Relaxed structures from a DFT study of F on O's site in Ga2O3 (C2/m)

They can include metastable forms and reference structures, such as a clean host or a free molecule. Learned potentials proposed many of the starting structures, and made any amorphous part.

A periodic cell (FGa32O47, charge +1), relaxed in r2SCAN:
80
Lattice="7.5168 1.5199 -5.6385 -6.1282 7.5993 -0.0024 4.7396 7.5993 5.6432" pbc="T T T"
O 3.43 6.086 -5.29
Ga 5.297 3.051 -4.596
Ga 5.314 6.084 -4.595
O 7.214 3.056 -4.236
O 1.088 7.579 -4.24
Ga 2.02 9.118 -4.182
Ga 8.236 4.57 -3.965
Ga 2.114 6.064 -3.972
O 4.96 1.524 -3.441
O 4.94 4.567 -3.435
O 4.941 7.611 -3.433
F 2.537 9.119 -2.309
O 2.579 3.032 -2.217
O 2.558 6.082 -2.188
O 8.713 7.604 -2.192
O 2.563 12.15 -2.186
Ga 5.428 4.555 -1.667
Ga -0.686 6.075 -1.658
Ga 5.439 7.592 -1.664
Ga -0.706 9.115 -1.671
Ga 5.442 10.637 -1.664
O 0.304 4.548 -1.377
O 6.431 6.073 -1.367
O 0.327 7.608 -1.401
O 6.435 9.114 -1.379
O 0.322 10.628 -1.405
O 6.434 12.154 -1.375
Ga 2.22 1.519 -1.068
Ga 2.21 4.529 -1.048
Ga 8.342 6.097 -1.036
Ga 8.344 9.128 -1.041
Ga 2.172 7.497 -0.942
Ga 2.168 10.738 -0.941
O 4.098 4.555 -0.353
O -2.019 6.086 -0.352
O 4.064 7.616 -0.388
O -2.024 9.118 -0.357
O 4.066 10.621 -0.385
O 10.24 9.121 -0.345
O 4.098 13.673 -0.343
O -4.073 7.598 0.325
O 2.024 9.119 0.279
O 8.165 10.639 0.345
O 2.037 3.025 0.353
O 2.032 6.04 0.382
O 8.166 7.604 0.353
O 2.034 12.188 0.389
Ga -2.187 7.599 1.042
Ga 3.936 9.12 1.028
Ga -2.206 10.628 1.047
Ga 3.926 6.058 1.059
Ga 3.935 12.173 1.069
Ga 3.909 15.194 1.051
O -0.298 4.557 1.392
O 5.824 6.091 1.374
O -0.276 7.599 1.354
O 5.833 9.118 1.362
O -0.286 10.636 1.352
O 5.84 12.156 1.373
Ga 0.693 6.073 1.69
Ga 6.835 7.604 1.661
Ga 0.713 9.121 1.654
Ga 6.833 10.634 1.655
Ga 0.68 12.169 1.681
O 3.574 4.544 2.216
O 3.548 7.603 2.176
O -2.576 9.105 2.206
O 3.567 10.63 2.191
O 3.568 13.684 2.218
O 1.193 9.119 3.423
O 1.187 12.155 3.437
O 1.193 15.197 3.426
Ga 4.026 7.598 3.949
Ga 4.039 10.629 3.974
Ga -2.08 12.158 3.99
O 5.039 9.107 4.271
O -1.087 13.688 4.271
Ga 0.825 10.636 4.591
Ga 0.837 13.674 4.575
O 2.709 10.638 5.288

A periodic cell (FGa32O47, charge -1), relaxed in r2SCAN:
80
Lattice="7.5168 1.5199 -5.6385 -6.1282 7.5993 -0.0024 4.7396 7.5993 5.6432" pbc="T T T"
O 3.406 6.104 -5.259
Ga 5.263 3.048 -4.592
Ga 5.323 6.058 -4.638
O 7.145 3.105 -4.45
O 1.126 7.698 -4.178
Ga 8.192 4.547 -4.008
Ga 2.067 6.134 -3.942
Ga 2.092 9.291 -3.728
O 5.204 7.556 -3.5
O 4.938 1.529 -3.42
O 4.93 4.57 -3.44
O 2.565 3.011 -2.2
O 2.555 5.997 -2.162
O 8.642 7.609 -2.188
F 3.385 8.418 -2.209
O 2.549 12.289 -2.247
Ga 5.383 4.579 -1.658
Ga -0.692 6.08 -1.683
Ga 5.332 7.601 -1.665
Ga -0.684 9.119 -1.658
Ga 5.431 10.633 -1.664
O 0.282 4.538 -1.41
O 6.372 6.093 -1.353
O 0.353 7.597 -1.419
O 6.383 9.1 -1.358
Ga 2.212 10.575 -1.39
O 0.243 10.669 -1.337
O 6.408 12.159 -1.347
Ga 2.187 1.497 -1.009
Ga 2.188 4.493 -1.013
Ga 8.28 6.101 -1.007
Ga 8.293 9.12 -1.039
Ga 2.222 7.444 -0.911
O -2.038 6.092 -0.402
O -2.023 9.101 -0.358
O 4.045 10.629 -0.415
O 4.076 4.537 -0.322
O 10.176 9.119 -0.344
O 4.09 13.711 -0.339
O 4.139 7.481 -0.197
O 2.052 9.051 0.255
O 2.033 12.205 0.337
O 2.047 3.006 0.355
O 2.012 6.008 0.414
O -4.113 7.613 0.417
O 8.147 7.617 0.38
O 8.132 10.65 0.358
Ga -2.207 7.591 1.026
Ga 3.908 9.096 1.034
Ga -2.174 10.623 1.037
Ga 3.887 12.159 1.001
Ga 3.932 6.053 1.13
Ga 3.951 15.221 1.06
O -0.285 4.539 1.278
O -0.27 7.624 1.307
O 5.837 6.073 1.445
O 5.812 9.138 1.379
O -0.267 10.638 1.39
O 5.809 12.191 1.382
Ga 0.745 9.12 1.619
Ga 0.625 6.069 1.693
Ga 6.811 7.614 1.685
Ga 6.803 10.666 1.681
Ga 0.733 12.164 1.657
O 3.58 4.526 2.229
O -2.529 9.117 2.198
O 3.512 10.632 2.167
O 3.568 13.691 2.195
O 3.517 7.6 2.259
O 1.135 9.116 3.423
O 1.145 12.175 3.45
O 1.148 15.202 3.458
Ga 4 10.635 3.948
Ga 4.022 7.611 4.026
Ga -2.101 12.16 3.999
O 5.031 9.134 4.202
O -1.118 13.684 4.303
Ga 0.793 10.651 4.577
Ga 0.79 13.696 4.637
O 2.654 10.66 5.244

A periodic cell (FGa32O47, charge +1), relaxed in r2SCAN:
80
Lattice="7.5168 1.5199 -5.6385 -6.1282 7.5993 -0.0024 4.7396 7.5993 5.6432" pbc="T T T"
O 3.43 6.1 -5.319
Ga 5.29 3.051 -4.599
Ga 5.314 6.084 -4.599
O 7.21 3.063 -4.287
O 1.084 7.588 -4.285
Ga 8.223 4.575 -3.983
Ga 2.113 6.086 -3.987
Ga 1.91 9.126 -3.833
O 4.952 7.622 -3.454
O 4.967 1.52 -3.429
O 4.947 4.573 -3.442
O 2.592 3.095 -2.25
O 2.574 6.107 -2.211
O 8.714 7.592 -2.19
O 2.591 9.123 -2.171
O 2.564 12.153 -2.213
Ga 5.427 4.556 -1.67
Ga -0.698 6.087 -1.661
Ga 5.427 7.597 -1.666
Ga 5.42 10.632 -1.673
Ga -0.722 9.112 -1.645
O 0.3 4.57 -1.371
O 6.425 6.077 -1.381
O 0.303 7.607 -1.375
O 6.43 9.117 -1.396
O 0.294 10.626 -1.388
O 6.429 12.15 -1.401
Ga 2.211 1.612 -1.149
Ga 2.216 4.591 -1.055
Ga 8.334 6.076 -1.045
Ga 2.213 7.598 -1.012
Ga 8.337 9.112 -1.045
Ga 2.209 10.652 -1.022
O 4.099 4.547 -0.352
O -2.08 6.136 -0.363
O -2.097 9.063 -0.358
O 4.103 10.646 -0.352
O 4.106 7.6 -0.346
O 10.228 9.121 -0.342
O 4.09 13.678 -0.349
O 2.032 3.027 0.328
O 8.162 10.64 0.341
O 2.034 12.156 0.344
O 2.053 6.075 0.352
O 8.155 7.602 0.364
O 2.053 9.126 0.357
F -4.2 7.591 0.454
Ga 3.938 9.123 1.05
Ga -2.222 10.636 1.048
Ga 3.904 15.192 1.04
Ga 3.934 6.081 1.052
Ga -2.09 7.596 1.072
Ga 3.921 12.166 1.053
O -0.309 10.607 1.347
O -0.292 4.576 1.363
O 5.837 6.074 1.392
O -0.23 7.594 1.365
O 5.843 9.125 1.39
O 5.833 12.185 1.361
Ga 6.817 10.663 1.627
Ga 0.68 12.134 1.621
Ga 0.745 6.065 1.679
Ga 6.828 7.599 1.672
Ga 0.74 9.126 1.673
O 3.562 4.555 2.205
O 3.58 7.6 2.212
O -2.577 9.09 2.181
O 3.586 10.641 2.207
O 3.544 13.686 2.215
O 1.203 9.107 3.439
O 1.2 12.103 3.384
O 1.124 15.201 3.479
Ga 4.047 7.595 3.986
Ga 4.04 10.644 3.983
Ga -2.095 12.152 3.981
O 5.05 9.122 4.288
O -1.075 13.669 4.28
Ga 0.831 13.588 4.488
Ga 0.819 10.615 4.582
O 2.704 10.653 5.287

A periodic cell (FGa32O47, charge -1), relaxed in r2SCAN:
80
Lattice="7.5168 1.5199 -5.6385 -6.1282 7.5993 -0.0024 4.7396 7.5993 5.6432" pbc="T T T"
O 3.498 6.043 -5.378
Ga 5.345 6.058 -4.662
Ga 5.325 2.997 -4.595
O 7.237 2.841 -4.242
Ga 8.207 4.405 -4.032
Ga 2.127 6.358 -3.994
Ga 1.984 8.768 -3.886
O 4.982 4.547 -3.477
O 0.473 7.315 -3.54
O 5.023 7.6 -3.517
O 4.747 1.566 -3.403
O 2.561 3.132 -2.256
O 2.592 12.128 -2.273
O 2.629 6.123 -2.169
O 8.707 7.564 -2.216
O 2.564 9.116 -2.13
Ga -0.594 6.213 -1.905
Ga 5.411 4.546 -1.696
Ga 5.408 7.59 -1.716
Ga -0.662 9.11 -1.704
Ga 5.415 10.623 -1.712
O 0.309 4.655 -1.443
O 6.413 6.07 -1.423
O 6.412 9.105 -1.4
O 0.303 10.643 -1.421
O 6.418 12.13 -1.402
Ga 2.255 1.616 -1.165
Ga 2.214 4.619 -1.063
Ga 8.324 6.031 -1.114
O 0.279 7.651 -1.077
Ga 8.322 9.1 -1.082
Ga 2.218 10.639 -1.065
Ga 2.223 7.612 -0.988
O -2.005 6.147 -0.453
O -2.026 9.133 -0.402
O 4.125 10.661 -0.362
O 4.065 13.679 -0.362
O 4.114 4.549 -0.349
O 4.142 7.604 -0.326
O 10.214 9.073 -0.328
O 2.018 12.118 0.249
O 2.042 3.039 0.317
O 8.08 7.607 0.299
F -4.004 7.754 0.279
O 8.17 10.644 0.318
O 2.081 6.071 0.393
O 2.094 9.123 0.416
Ga -2.057 7.592 0.962
Ga -2.193 10.64 1.023
Ga 3.946 12.18 1.028
Ga 3.954 6.08 1.068
Ga 3.963 9.135 1.055
Ga 3.703 15.151 1.084
O -0.262 4.471 1.325
O -0.274 10.615 1.338
O 5.859 6.069 1.371
O 5.865 9.197 1.378
O 5.873 12.32 1.357
O -0.241 7.564 1.486
Ga 0.714 5.999 1.649
Ga 6.785 7.631 1.649
Ga 6.831 10.772 1.606
Ga 0.742 12.142 1.598
Ga 0.735 9.108 1.666
O -2.534 9.086 2.14
O 3.611 4.554 2.22
O 3.659 7.601 2.248
O 3.614 10.66 2.189
O 3.143 13.523 2.184
O 1.211 9.096 3.435
O 1.141 12.066 3.376
O 1.101 15.206 3.43
Ga 4.085 7.616 4.044
Ga 4.078 10.704 3.962
Ga -2.067 12.156 4.005
O 5.067 9.164 4.278
O -1.061 13.673 4.373
Ga 0.905 13.582 4.478
Ga 0.82 10.601 4.597
O 2.758 10.605 5.265

A periodic cell (FGa32O47, charge +1), relaxed in r2SCAN:
80
Lattice="7.5168 1.5199 -5.6385 -6.1282 7.5993 -0.0024 4.7396 7.5993 5.6432" pbc="T T T"
O 3.429 6.061 -5.294
Ga 5.331 3.043 -4.584
Ga 5.318 6.059 -4.619
O 7.239 3.039 -4.257
O 1.106 7.596 -4.246
Ga 8.238 4.559 -3.969
Ga 2.107 6.077 -3.972
Ga 2.111 9.117 -3.972
O 4.95 7.599 -3.459
O 4.954 1.518 -3.446
O 4.95 4.556 -3.438
O 2.58 3.047 -2.212
O 2.603 6.094 -2.197
O 8.635 7.62 -2.194
O 2.587 9.118 -2.192
O 2.587 12.156 -2.193
Ga 5.423 4.531 -1.664
Ga -0.7 6.073 -1.672
Ga 5.284 7.467 -1.701
Ga -0.708 9.108 -1.678
Ga 5.285 10.755 -1.702
O 0.309 4.566 -1.378
O 6.412 6.072 -1.377
O 0.288 7.594 -1.361
F 6.32 9.113 -1.411
O 0.295 10.622 -1.378
O 6.405 12.15 -1.366
Ga 2.221 1.527 -1.05
Ga 2.216 4.565 -1.046
Ga 8.333 6.083 -1.038
Ga 2.185 7.601 -1.032
Ga 8.479 9.116 -1.016
Ga 2.185 10.634 -1.033
O -2.029 6.069 -0.36
O -2.028 9.116 -0.357
O 4.093 13.691 -0.351
O 4.099 4.567 -0.347
O 4.085 7.612 -0.335
O 10.291 9.119 -0.34
O 4.084 10.634 -0.337
O -4.087 7.594 0.341
O 8.161 7.633 0.332
O 8.16 10.604 0.336
O 2.033 12.165 0.35
O 2.046 3.044 0.352
O 2.035 6.086 0.361
O 2.029 9.119 0.364
Ga -2.204 7.593 1.007
Ga -2.2 10.649 1.026
Ga 3.92 6.075 1.067
Ga 3.914 9.122 1.074
Ga 3.919 12.168 1.062
Ga 3.942 15.194 1.054
O 5.843 9.125 1.301
O -0.296 4.55 1.378
O 5.834 6.089 1.375
O -0.32 7.597 1.408
O -0.301 10.643 1.376
O 5.832 12.165 1.382
Ga 0.689 6.078 1.654
Ga 6.835 7.609 1.661
Ga 0.685 9.118 1.658
Ga 6.83 10.643 1.663
Ga 0.7 12.165 1.663
O 3.56 4.556 2.216
O 3.571 7.602 2.219
O -2.572 9.108 2.18
O 3.561 10.642 2.213
O 3.547 13.686 2.205
O 1.113 9.089 3.446
O 1.172 12.14 3.436
O 1.183 15.202 3.429
Ga 4.096 7.606 3.979
Ga 4.049 10.646 3.986
Ga -2.083 12.178 3.984
O 5.064 9.136 4.246
O -1.069 13.675 4.27
Ga 0.81 10.627 4.597
Ga 0.832 13.671 4.584
O 2.706 10.619 5.283

A periodic cell (FGa32O47, charge -1), relaxed in r2SCAN:
80
Lattice="7.5168 1.5199 -5.6385 -6.1282 7.5993 -0.0024 4.7396 7.5993 5.6432" pbc="T T T"
Ga 5.31 6.059 -4.632
Ga 5.37 3.074 -4.529
O 7.268 3.065 -4.236
O 1.144 7.59 -4.244
Ga 2.127 6.06 -3.969
Ga 2.122 9.128 -3.969
O 4.815 7.543 -3.555
O 5.031 1.519 -3.423
O 4.98 4.593 -3.408
O 2.584 3.042 -2.229
O 2.539 6.091 -2.182
O 8.741 7.618 -2.187
O 2.478 9.144 -2.169
O 2.515 12.215 -2.18
Ga 5.277 7.903 -1.752
Ga 5.253 10.341 -1.771
Ga 5.428 13.527 -1.668
Ga 5.452 4.719 -1.64
Ga -0.68 6.081 -1.65
Ga -0.673 9.172 -1.65
O 0.3 4.551 -1.378
O 6.36 6.307 -1.406
O 6.345 11.933 -1.44
O 0.276 7.618 -1.31
O 0.264 10.732 -1.348
Ga 2.216 1.512 -1.097
Ga 2.202 4.557 -1.058
Ga 8.286 6.13 -1.014
Ga 2.182 7.61 -1
Ga 8.624 9.117 -1.019
Ga 2.163 10.682 -1.012
F 6.818 9.068 -0.759
O 4.088 4.594 -0.356
O -2.049 6.067 -0.397
O -2.045 9.116 -0.397
O 4.03 7.598 -0.291
O 10.366 9.102 -0.305
O 4.016 10.662 -0.304
O 4.115 13.648 -0.348
O 2.015 3.079 0.3
O -4.135 7.579 0.286
O 8.134 13.616 0.308
O 1.995 6.085 0.382
O 8.285 7.543 0.431
O 1.978 9.128 0.4
O 8.273 10.664 0.419
O 1.991 12.203 0.364
Ga -2.274 7.593 1.015
Ga -2.229 10.658 1.002
Ga 3.933 12.148 1.033
Ga 3.899 6.093 1.061
Ga 3.885 9.124 1.073
Ga 3.993 15.162 1.092
O -0.296 4.574 1.38
O 5.821 6.084 1.368
O -0.33 10.628 1.382
O 5.86 12.146 1.365
O -0.377 7.597 1.482
O 5.793 9.116 1.496
Ga 6.844 7.601 1.612
Ga 6.853 10.621 1.631
Ga 0.743 3.073 1.665
Ga 0.678 6.093 1.695
Ga 0.654 9.113 1.7
Ga 0.667 12.151 1.666
O -2.736 9.169 2.07
O 3.554 4.551 2.199
O 3.545 7.595 2.248
O 3.543 10.649 2.227
O 3.626 13.65 2.224
O 1.142 12.092 3.431
O 1.157 15.165 3.404
O 1.211 9.097 3.451
Ga 4.145 7.544 3.973
Ga 4.043 10.627 3.987
O -1.089 13.568 4.241
O 5.051 9.111 4.282
Ga 0.748 10.584 4.613
Ga 0.811 13.636 4.558
O 2.722 10.634 5.297

A periodic cell (FGa64O95, charge +1), relaxed in r2SCAN:
160
Lattice="0 -12.1589 0 10.8679 0 5.6456 -2.7772 -6.0795 11.2817" pbc="T T T"
O -0.303 -10.621 1.411
O -0.291 -7.602 1.383
O -0.291 -4.553 1.383
O -0.303 -1.535 1.411
Ga 0.634 -12.158 1.468
Ga 0.722 -9.106 1.677
Ga 0.701 -6.077 1.657
Ga 0.723 -3.05 1.676
O 3.541 -10.65 2.21
O 3.554 -7.602 2.207
O 3.553 -4.556 2.207
O 3.539 -1.509 2.209
F 1.163 -12.16 3.335
O 1.185 -6.079 3.432
O 1.169 -9.133 3.46
O 1.169 -3.027 3.459
Ga 4.049 -10.638 3.974
Ga 4.039 -7.6 3.979
Ga 4.039 -4.563 3.979
Ga 4.048 -1.526 3.973
O 5.033 -12.161 4.271
O 5.035 -9.12 4.27
O 5.036 -6.081 4.267
O 5.035 -3.042 4.27
Ga 6.949 -12.159 4.596
Ga 6.948 -9.116 4.594
Ga 0.82 -7.58 4.598
Ga 6.948 -6.079 4.593
Ga 0.821 -4.579 4.599
Ga 6.948 -3.042 4.594
Ga 0.773 -13.779 4.711
Ga 0.773 -10.543 4.709
O 2.671 -13.66 5.255
O 8.847 -12.159 5.299
O 2.672 -10.658 5.256
O 8.835 -9.123 5.297
O 2.703 -7.604 5.293
O 8.836 -6.079 5.294
O 2.703 -4.554 5.293
O 8.835 -3.036 5.297
O 0.625 -12.159 5.929
O 6.775 -10.641 5.994
O 0.64 -9.091 6.031
O 6.78 -7.6 5.994
O 0.652 -6.079 5.994
O 6.78 -4.557 5.994
O 0.64 -3.069 6.033
O 6.774 -1.517 5.994
Ga 2.546 -12.158 6.677
Ga 8.646 -10.631 6.69
Ga 2.546 -9.105 6.705
Ga 8.664 -7.597 6.691
Ga 2.54 -6.079 6.698
Ga 8.665 -4.56 6.691
Ga 2.546 -3.052 6.706
Ga 8.645 -1.527 6.69
O -1.679 -13.677 6.996
O 4.442 -12.154 7.005
O -1.679 -10.635 6.995
O 4.445 -9.119 7.011
O -1.692 -7.59 7.021
O 4.447 -6.075 7.016
O -1.693 -4.564 7.021
O 4.444 -3.031 7.011
Ga -0.715 -15.205 7.33
Ga 5.444 -13.671 7.306
Ga -0.696 -12.156 7.3
Ga 5.444 -10.636 7.306
Ga -0.713 -9.108 7.328
Ga 5.446 -7.595 7.303
Ga -0.687 -6.076 7.299
Ga 5.446 -4.554 7.303
O 2.165 -13.672 7.829
O 8.309 -12.159 7.846
O 2.165 -10.645 7.828
O 8.303 -9.119 7.852
O 2.177 -7.596 7.856
O 8.308 -6.079 7.85
O 2.178 -4.562 7.856
O 8.302 -3.039 7.852
O -0.206 -15.194 9.085
O 5.92 -13.672 9.076
O -0.207 -12.159 9.065
O 5.92 -10.642 9.076
O -0.206 -9.123 9.084
O 5.918 -7.601 9.076
O -0.205 -6.079 9.069
O 5.918 -4.554 9.076
Ga 2.639 -13.679 9.613
Ga 8.761 -12.162 9.621
Ga 2.64 -10.644 9.613
Ga 8.778 -9.12 9.621
Ga 2.66 -7.601 9.628
Ga 8.779 -6.082 9.623
Ga 2.66 -4.563 9.628
Ga 8.779 -3.044 9.621
O 3.646 -15.192 9.9
O 9.798 -13.67 9.887
O 3.641 -12.161 9.893
O 9.797 -10.653 9.886
O 3.646 -9.129 9.9
O 9.782 -7.603 9.916
O 3.654 -6.081 9.915
O 9.782 -4.56 9.916
Ga -0.557 -16.714 10.223
Ga 5.557 -15.194 10.234
Ga -0.572 -13.674 10.239
Ga 5.548 -12.157 10.239
Ga -0.571 -10.645 10.237
Ga 5.557 -9.121 10.234
Ga -0.557 -7.603 10.222
Ga 5.562 -6.078 10.233
O 1.32 -16.721 10.933
O 7.45 -15.19 10.928
O 1.311 -13.68 10.928
O 7.444 -12.158 10.931
O 1.311 -10.637 10.928
O 7.45 -9.125 10.929
O 1.32 -7.596 10.933
O 7.446 -6.078 10.93
O -0.742 -15.205 11.639
O 5.383 -13.676 11.636
O -0.743 -12.158 11.631
O 5.383 -10.638 11.636
O -0.741 -9.112 11.637
O 5.389 -7.603 11.632
O -0.725 -6.079 11.614
O 5.388 -4.553 11.632
Ga 1.146 -15.201 12.33
Ga 7.266 -13.678 12.331
Ga 1.144 -12.158 12.329
Ga 7.267 -10.636 12.332
Ga 1.146 -9.116 12.33
Ga 7.268 -7.598 12.326
Ga 1.167 -6.079 12.33
Ga 7.268 -4.556 12.326
O 3.051 -15.2 12.662
O 3.05 -12.155 12.656
O 3.051 -9.11 12.662
O 3.062 -6.076 12.667
Ga 4.061 -16.712 12.948
Ga 4.047 -13.675 12.945
Ga 4.047 -10.634 12.945
Ga 4.062 -7.597 12.947
O 6.922 -15.198 13.493
O 6.922 -12.157 13.489
O 6.923 -9.117 13.493
O 6.902 -6.078 13.48
O 4.532 -16.718 14.723
O 4.53 -13.679 14.717
O 4.53 -10.637 14.717
O 4.533 -7.598 14.723
Ga 7.381 -6.082 15.243
Ga 7.391 -15.205 15.269
Ga 7.39 -12.162 15.265
Ga 7.392 -9.119 15.269
O 8.39 -13.682 15.55
O 8.391 -10.64 15.549
O 8.39 -16.729 15.569
O 8.389 -7.593 15.569

A periodic cell (FGa32O47, charge +1), relaxed in HSE06:
80
Lattice="7.5168 1.5199 -5.6385 -6.1282 7.5993 -0.0024 4.7396 7.5993 5.6432" pbc="T T T"
O 3.432 6.087 -5.279
Ga 5.302 3.049 -4.599
Ga 5.32 6.08 -4.597
O 7.222 3.053 -4.241
O 1.096 7.583 -4.243
Ga 2.021 9.118 -4.186
Ga 8.234 4.564 -3.962
Ga 2.111 6.07 -3.965
O 4.979 1.525 -3.438
O 4.959 4.562 -3.436
O 4.962 7.606 -3.438
F 2.537 9.12 -2.318
O 2.561 3.032 -2.214
O 2.542 6.082 -2.181
O 8.694 7.605 -2.191
O 2.545 12.153 -2.181
Ga 5.432 4.559 -1.666
Ga -0.682 6.077 -1.66
Ga 5.439 7.594 -1.668
Ga -0.695 9.119 -1.667
Ga 5.441 10.641 -1.67
O 0.296 4.55 -1.377
O 6.422 6.077 -1.367
O 0.321 7.608 -1.397
O 6.422 9.118 -1.38
O 0.318 10.634 -1.4
O 6.424 12.156 -1.373
Ga 2.211 1.517 -1.073
Ga 2.204 4.528 -1.047
Ga 8.333 6.103 -1.036
Ga 8.332 9.128 -1.042
Ga 2.164 7.496 -0.934
Ga 2.163 10.742 -0.932
O 4.095 4.554 -0.36
O -2.024 6.082 -0.364
O 4.059 7.616 -0.398
O -2.028 9.115 -0.366
O 10.232 9.12 -0.358
O 4.064 10.62 -0.395
O 4.091 13.674 -0.347
O -4.07 7.598 0.327
O 2.026 9.121 0.29
O 2.043 3.025 0.361
O 2.037 6.046 0.392
O 8.17 7.604 0.363
O 8.167 10.637 0.355
O 2.037 12.185 0.397
Ga -2.178 7.594 1.04
Ga 3.946 9.12 1.024
Ga -2.194 10.628 1.047
Ga 3.938 6.056 1.06
Ga 3.946 12.173 1.07
Ga 3.915 15.199 1.05
O -0.289 4.551 1.39
O 5.834 6.087 1.375
O -0.267 7.597 1.356
O 5.841 9.118 1.362
O -0.277 10.635 1.355
O 5.849 12.16 1.377
Ga 0.686 6.069 1.69
Ga 6.83 7.602 1.659
Ga 0.708 9.119 1.657
Ga 6.829 10.634 1.656
Ga 0.676 12.165 1.683
O 3.59 4.545 2.213
O 3.566 7.603 2.172
O -2.554 9.103 2.197
O 3.584 10.63 2.187
O 3.586 13.685 2.214
O 1.175 9.12 3.426
O 1.167 12.154 3.441
O 1.174 15.194 3.425
Ga 4.028 7.598 3.947
Ga 4.041 10.631 3.972
Ga -2.082 12.158 3.991
O 5.029 9.108 4.268
O -1.1 13.687 4.27
Ga 0.816 10.636 4.595
Ga 0.825 13.672 4.575
O 2.705 10.637 5.278

A periodic cell (FGa32O47, net moment 1 μB), relaxed in HSE06:
80
Lattice="7.5168 1.5199 -5.6385 -6.1282 7.5993 -0.0024 4.7396 7.5993 5.6432" pbc="T T T"
O 3.429 6.087 -5.294
Ga 5.297 3.048 -4.605
Ga 5.317 6.08 -4.605
O 7.214 3.051 -4.239
O 1.088 7.581 -4.244
Ga 2.022 9.116 -4.193
Ga 8.235 4.563 -3.974
Ga 2.111 6.067 -3.977
O 4.97 1.521 -3.449
O 4.95 4.565 -3.445
O 4.964 7.607 -3.445
F 2.535 9.118 -2.315
O 2.561 3.032 -2.223
O 2.546 6.079 -2.194
O 8.695 7.603 -2.201
O 2.552 12.151 -2.193
Ga 5.43 4.556 -1.677
Ga -0.686 6.076 -1.67
Ga 5.44 7.594 -1.674
Ga -0.701 9.118 -1.679
Ga 5.442 10.639 -1.675
O 0.299 4.55 -1.388
O 6.426 6.075 -1.376
O 0.322 7.607 -1.406
O 6.429 9.116 -1.386
O 0.32 10.631 -1.409
O 6.428 12.156 -1.384
Ga 2.217 1.517 -1.079
Ga 2.208 4.529 -1.054
Ga 8.338 9.127 -1.051
Ga 8.339 6.097 -1.046
Ga 2.169 7.494 -0.949
Ga 2.169 10.74 -0.947
O 4.1 4.553 -0.366
O -2.021 6.081 -0.368
O 4.067 7.611 -0.398
O -2.025 9.116 -0.371
O 10.235 9.119 -0.36
O 4.072 10.621 -0.394
O 4.095 13.674 -0.356
O 2.04 3.023 0.349
O -4.072 7.596 0.317
O 8.166 7.604 0.349
O 2.029 9.119 0.276
O 8.164 10.637 0.343
O 2.035 6.039 0.379
O 2.036 12.186 0.384
Ga 3.933 6.056 1.049
Ga -2.184 7.596 1.032
Ga 3.942 9.118 1.018
Ga -2.197 10.627 1.037
Ga 3.91 15.194 1.042
Ga 3.939 12.171 1.06
O -0.279 10.632 1.348
O -0.293 4.551 1.384
O 5.83 6.085 1.372
O -0.272 7.597 1.351
O 5.839 9.116 1.362
O 5.845 12.157 1.367
Ga 0.715 9.117 1.647
Ga 6.832 10.634 1.648
Ga 0.689 6.068 1.678
Ga 6.834 7.599 1.651
Ga 0.681 12.164 1.671
O 3.592 4.543 2.206
O 3.566 7.6 2.167
O -2.555 9.104 2.193
O 3.584 10.628 2.182
O 3.578 13.682 2.207
O 1.177 9.119 3.418
O 1.169 12.154 3.43
O 1.175 15.195 3.417
Ga 4.027 7.598 3.941
Ga 4.04 10.631 3.965
Ga -2.081 12.159 3.982
O 5.031 9.108 4.27
O -1.096 13.688 4.269
Ga 0.821 10.636 4.584
Ga 0.832 13.672 4.567
O 2.706 10.637 5.274

A periodic cell (FGa32O47, charge -1), relaxed in HSE06:
80
Lattice="7.5168 1.5199 -5.6385 -6.1282 7.5993 -0.0024 4.7396 7.5993 5.6432" pbc="T T T"
O 3.406 6.109 -5.251
Ga 5.269 3.047 -4.587
Ga 5.323 6.061 -4.635
O 7.147 3.108 -4.416
O 1.14 7.706 -4.171
Ga 2.062 6.134 -3.939
Ga 2.111 9.289 -3.745
O 5.219 7.567 -3.51
O 4.959 1.527 -3.416
O 4.939 4.572 -3.439
O 2.529 12.313 -2.259
O 2.527 2.999 -2.207
O 2.496 5.964 -2.153
O 8.618 7.615 -2.179
F 3.325 8.305 -2.244
Ga 5.391 4.575 -1.657
Ga -0.68 6.081 -1.678
Ga 5.325 7.604 -1.672
Ga -0.672 9.124 -1.655
Ga 5.433 10.638 -1.664
Ga 2.235 10.582 -1.472
O 0.266 4.533 -1.39
O 6.356 6.098 -1.355
O 0.345 7.601 -1.398
O 6.367 9.101 -1.351
O 0.261 10.672 -1.357
O 6.406 12.159 -1.349
Ga 2.183 1.49 -1.015
Ga 2.181 4.475 -1.02
Ga 8.268 6.109 -0.997
Ga 8.288 9.122 -1.035
Ga 2.207 7.427 -0.887
O -2.043 6.096 -0.416
O -2.02 9.109 -0.369
O 4.03 10.631 -0.44
O 4.077 4.523 -0.332
O 10.177 9.118 -0.345
O 4.095 13.723 -0.345
O 4.143 7.483 -0.198
O 2.061 9.019 0.288
O 2.049 3.008 0.359
O 2.015 6.004 0.433
O -4.099 7.623 0.415
O 8.146 7.626 0.388
O 8.134 10.648 0.366
O 2.041 12.245 0.363
Ga -2.192 7.598 1.019
Ga 3.898 9.095 1.037
Ga -2.162 10.63 1.038
Ga 3.883 12.167 0.997
Ga 3.947 6.058 1.126
Ga 3.961 15.226 1.061
O -0.288 4.549 1.283
O -0.263 7.622 1.319
O 5.847 6.075 1.434
O 5.806 9.141 1.376
O -0.247 10.639 1.367
O 5.811 12.194 1.363
Ga 0.669 3.042 1.616
Ga 0.744 9.117 1.622
Ga 0.626 6.07 1.699
Ga 6.801 7.62 1.677
Ga 6.787 10.668 1.669
Ga 0.733 12.167 1.659
O 3.617 4.532 2.229
O -2.499 9.123 2.194
O 3.543 10.636 2.165
O 3.607 13.699 2.198
O 3.55 7.595 2.267
O 1.119 9.115 3.428
O 1.122 12.169 3.452
O 1.117 15.199 3.453
Ga 4.026 7.608 4.031
Ga 4.002 10.632 3.95
Ga -2.092 12.162 4.004
O 5.014 9.133 4.241
O -1.12 13.684 4.316
Ga 0.79 10.648 4.581
Ga 0.788 13.692 4.635
O 2.651 10.662 5.241
